Trigonal Zn2PI from first principles

Zn2PI was derived from Cd2PI (P3m1; itself made from ZnS by substitution) by replacing Cd by Zn.

Method
VASP relaxed the cell in PBE+D3(BJ), with PBE PAW potentials (P, Zn, I), a 450 eV cutoff, Gaussian smearing of 0.1 eV. That geometry also served for the hybrid HSE06@PBE (GPAW), r2SCAN (GPAW) and LDA (Quantum ESPRESSO).

Computing times, on virtual CPUs of a shared server
Method | k-points | One run
PBE+D3(BJ) (VASP) | 10×10×5 | not given
LDA (Quantum ESPRESSO) | 10×10×5 | not given
r2SCAN (GPAW) | 10×10×5 | 2.9 min on 2 CPUs
HSE06@PBE (GPAW) | 6×6×3 | 1.8 min on 2 CPUs
One run is the wall time to compute the 4-atom cell from scratch, at fixed geometry with those k-points, plus any analysis of its bands, orbitals and charges, which differs between methods.

Spin-orbit coupling is left out of the properties listed below, though the crystal holds I. The formation energy's elemental references include the I2 molecule and orthorhombic P.

Properties
Band gap (eV): PBE+D3(BJ) gives 0.81, HSE06@PBE gives 1.73, r2SCAN gives 1.25, LDA gives 0.62
Formation energy (eV/atom): PBE+D3(BJ) gives −0.339
Volume per atom (Å³): PBE+D3(BJ) gives 25.23
Harmonic-mean electron mass (m_e): PBE+D3(BJ) gives 0.183
Harmonic-mean hole mass (m_e): PBE+D3(BJ) gives 0.24
Highest TO phonon at Γ (cm⁻¹): PBE+D3(BJ) gives 351

In PBE+D3(BJ) the gap is direct; the conduction edge is mainly Zn s and I s.

Stability
At 0 K, PBE+D3(BJ) finds no imaginary vibration at the zone centre.

Structure
The crystal is trigonal (P3m1). Its primitive cell in extended XYZ format, in Å:
4
Lattice="2.0207 0 3.5 2.0207 0 -3.5 0 7.1358 0" pbc="T T T"
P 2.021 2.813 -1.167
Zn 2.021 0.556 -1.167
Zn 2.021 2.934 1.167
I 2.021 6.185 1.167